Relaxed structures: OsGa3

Biaxial strain was applied to OsGa3 in the (001) plane. Positive strain is tensile. The atoms and the rest of the lattice relaxed, so that the only stress is the imposed one.

OsGa3 (P42/mnm), -2.4% biaxial strain in the (001) plane, relaxed in r2SCAN:
{"group": "P4_2/mnm", "cell": {"a": 6.328, "c": 6.954}, "sites": [["Ga", "4c", 0, 0.5, 0], ["Ga", "8j", 0.1565, 0.8435, 0.2338], ["Os", "4f", 0.161, 0.161, 0]]}

OsGa3 (P42/mnm), -2.4% biaxial strain in the (001) plane, relaxed in PBEsol:
{"group": "P4_2/mnm", "cell": {"a": 6.318, "c": 6.919}, "sites": [["Ga", "4c", 0, 0.5, 0], ["Ga", "8j", 0.1579, 0.8421, 0.2342], ["Os", "4f", 0.1592, 0.1592, 0]]}

OsGa3 (P42/mnm), -1.2% biaxial strain in the (001) plane, relaxed in r2SCAN:
{"group": "P4_2/mnm", "cell": {"a": 6.406, "c": 6.872}, "sites": [["Ga", "4c", 0, 0.5, 0], ["Ga", "8j", 0.1554, 0.8446, 0.2339], ["Os", "4f", 0.161, 0.161, 0]]}

OsGa3 (P42/mnm), -1.2% biaxial strain in the (001) plane, relaxed in PBEsol:
{"group": "P4_2/mnm", "cell": {"a": 6.395, "c": 6.833}, "sites": [["Ga", "4c", 0, 0.5, 0], ["Ga", "8j", 0.1568, 0.8432, 0.2343], ["Os", "4f", 0.1593, 0.1593, 0]]}

OsGa3 (P42/mnm), +1.2% biaxial strain in the (001) plane, relaxed in r2SCAN:
{"group": "P4_2/mnm", "cell": {"a": 6.561, "c": 6.702}, "sites": [["Ga", "4c", 0, 0.5, 0], ["Ga", "8j", 0.1534, 0.8466, 0.2343], ["Os", "4f", 0.161, 0.161, 0]]}

OsGa3 (P42/mnm), +1.2% biaxial strain in the (001) plane, relaxed in PBEsol:
{"group": "P4_2/mnm", "cell": {"a": 6.551, "c": 6.655}, "sites": [["Ga", "4c", 0, 0.5, 0], ["Ga", "8j", 0.1548, 0.8452, 0.2348], ["Os", "4f", 0.1591, 0.1591, 0]]}

OsGa3 (P42/mnm), +2.4% biaxial strain in the (001) plane, relaxed in r2SCAN:
{"group": "P4_2/mnm", "cell": {"a": 6.639, "c": 6.615}, "sites": [["Ga", "4c", 0, 0.5, 0], ["Ga", "8j", 0.1524, 0.8476, 0.2346], ["Os", "4f", 0.1609, 0.1609, 0]]}

OsGa3 (P42/mnm), +2.4% biaxial strain in the (001) plane, relaxed in PBEsol:
{"group": "P4_2/mnm", "cell": {"a": 6.628, "c": 6.563}, "sites": [["Ga", "4c", 0, 0.5, 0], ["Ga", "8j", 0.1538, 0.8462, 0.2353], ["Os", "4f", 0.159, 0.159, 0]]}

OsGa3 (P42/mnm), +2.4% biaxial strain in the (001) plane, other dimensions held, relaxed in r2SCAN:
{"group": "P4_2/mnm", "cell": {"a": 6.639, "c": 6.788}, "sites": [["Ga", "4c", 0, 0.5, 0], ["Ga", "8j", 0.1531, 0.8469, 0.2336], ["Os", "4f", 0.1617, 0.1617, 0]]}

OsGa3 (P42/mnm), +2.4% biaxial strain in the (001) plane, other dimensions held, relaxed in PBEsol:
{"group": "P4_2/mnm", "cell": {"a": 6.628, "c": 6.745}, "sites": [["Ga", "4c", 0, 0.5, 0], ["Ga", "8j", 0.1546, 0.8454, 0.234], ["Os", "4f", 0.1598, 0.1598, 0]]}
